Relaxed structures: Sn5Ge3

The Sn and Ge atoms of Sn5Ge3 were arranged in different patterns on the sites that they share. All patterns used one cell of 8 atoms, and the atoms and the lattice relaxed.

Sn5Ge3 (Cm), Cm order with 75% unlike pairs, relaxed in r2SCAN (VASP):
{"group": "Cm", "cell": {"a": 16.366, "b": 4.397, "c": 7.62, "beta": 117.66}, "sites": [["Ge", "2a", 0.0272, 0.5, 0.1941], ["Ge", "2a", 0.0353, 0, 0.7018], ["Ge", "2a", 0.2811, 0.5, 0.1173], ["Sn", "2a", 0.2109, 0.5, 0.367], ["Sn", "2a", 0.2195, 0, 0.8963], ["Sn", "2a", 0.2823, 0, 0.6128], ["Sn", "2a", 0.4678, 0.5, 0.3042], ["Sn", "2a", 0.4759, 0, 0.8066]]}

Sn5Ge3 (Cm), Cm order with 75% unlike pairs, relaxed in PBEsol (VASP):
{"group": "Cm", "cell": {"a": 16.293, "b": 4.385, "c": 7.6, "beta": 117.71}, "sites": [["Ge", "2a", 0.2188, 0, 0.8819], ["Ge", "2a", 0.4644, 0.5, 0.2981], ["Ge", "2a", 0.4737, 0, 0.8071], ["Sn", "2a", 0.0239, 0.5, 0.1939], ["Sn", "2a", 0.032, 0, 0.6951], ["Sn", "2a", 0.2177, 0.5, 0.3875], ["Sn", "2a", 0.2798, 0.5, 0.1029], ["Sn", "2a", 0.2897, 0, 0.6335]]}

Sn5Ge3 (Cm), Cm order with 62% unlike pairs, relaxed in r2SCAN (VASP):
{"group": "Cm", "cell": {"a": 16.38, "b": 4.396, "c": 7.621, "beta": 117.64}, "sites": [["Ge", "2a", 0.0261, 0, 0.6982], ["Ge", "2a", 0.0348, 0.5, 0.2024], ["Ge", "2a", 0.2082, 0.5, 0.3762], ["Sn", "2a", 0.2076, 0, 0.8797], ["Sn", "2a", 0.2709, 0, 0.5968], ["Sn", "2a", 0.2783, 0.5, 0.1265], ["Sn", "2a", 0.4676, 0, 0.8048], ["Sn", "2a", 0.4742, 0.5, 0.3107]]}

Sn5Ge3 (Cm), Cm order with 62% unlike pairs, relaxed in PBEsol (VASP):
{"group": "Cm", "cell": {"a": 16.308, "b": 4.383, "c": 7.599, "beta": 117.69}, "sites": [["Ge", "2a", 0.2917, 0, 0.624], ["Ge", "2a", 0.4654, 0, 0.7984], ["Ge", "2a", 0.4743, 0.5, 0.3018], ["Sn", "2a", 0.0251, 0, 0.6888], ["Sn", "2a", 0.0328, 0.5, 0.1954], ["Sn", "2a", 0.2211, 0, 0.8729], ["Sn", "2a", 0.2295, 0.5, 0.4035], ["Sn", "2a", 0.2924, 0.5, 0.1198]]}

Sn5Ge3 (Cm), Cm order with 50% unlike pairs, relaxed in r2SCAN (VASP):
{"group": "Cm", "cell": {"a": 16.297, "b": 4.403, "c": 7.63, "beta": 117.38}, "sites": [["Ge", "2a", 0.2195, 0, 0.8688], ["Ge", "2a", 0.2925, 0, 0.6384], ["Ge", "2a", 0.469, 0, 0.8043], ["Sn", "2a", 0.0322, 0, 0.7029], ["Sn", "2a", 0.0395, 0.5, 0.1932], ["Sn", "2a", 0.2335, 0.5, 0.411], ["Sn", "2a", 0.2771, 0.5, 0.0911], ["Sn", "2a", 0.4691, 0.5, 0.2949]]}

Sn5Ge3 (Cm), Cm order with 50% unlike pairs, relaxed in PBEsol (VASP):
{"group": "Cm", "cell": {"a": 16.209, "b": 4.392, "c": 7.601, "beta": 117.37}, "sites": [["Ge", "2a", 0.0307, 0.5, 0.1949], ["Ge", "2a", 0.2073, 0.5, 0.3603], ["Ge", "2a", 0.2814, 0.5, 0.1321], ["Sn", "2a", 0.0313, 0, 0.7067], ["Sn", "2a", 0.2238, 0, 0.9102], ["Sn", "2a", 0.265, 0, 0.587], ["Sn", "2a", 0.4593, 0, 0.8055], ["Sn", "2a", 0.4689, 0.5, 0.2987]]}

Sn5Ge3 (Cm), Cm order with 38% unlike pairs, relaxed in r2SCAN (VASP):
{"group": "Cm", "cell": {"a": 16.346, "b": 4.403, "c": 7.626, "beta": 117.52}, "sites": [["Ge", "2a", 0.0377, 0.5, 0.8724], ["Ge", "2a", 0.2138, 0.5, 0.038], ["Ge", "2a", 0.267, 0, 0.9396], ["Sn", "2a", 0.0238, 0, 0.348], ["Sn", "2a", 0.2152, 0, 0.5529], ["Sn", "2a", 0.2816, 0.5, 0.4346], ["Sn", "2a", 0.4532, 0, 0.1022], ["Sn", "2a", 0.4755, 0.5, 0.6523]]}

Sn5Ge3 (Cm), Cm order with 38% unlike pairs, relaxed in PBEsol (VASP):
{"group": "Cm", "cell": {"a": 16.26, "b": 4.392, "c": 7.59, "beta": 117.5}, "sites": [["Ge", "2a", 0.0382, 0.5, 0.8738], ["Ge", "2a", 0.2142, 0.5, 0.0378], ["Ge", "2a", 0.2661, 0, 0.9394], ["Sn", "2a", 0.0234, 0, 0.3471], ["Sn", "2a", 0.2152, 0, 0.5525], ["Sn", "2a", 0.282, 0.5, 0.4345], ["Sn", "2a", 0.4524, 0, 0.101], ["Sn", "2a", 0.4762, 0.5, 0.654]]}
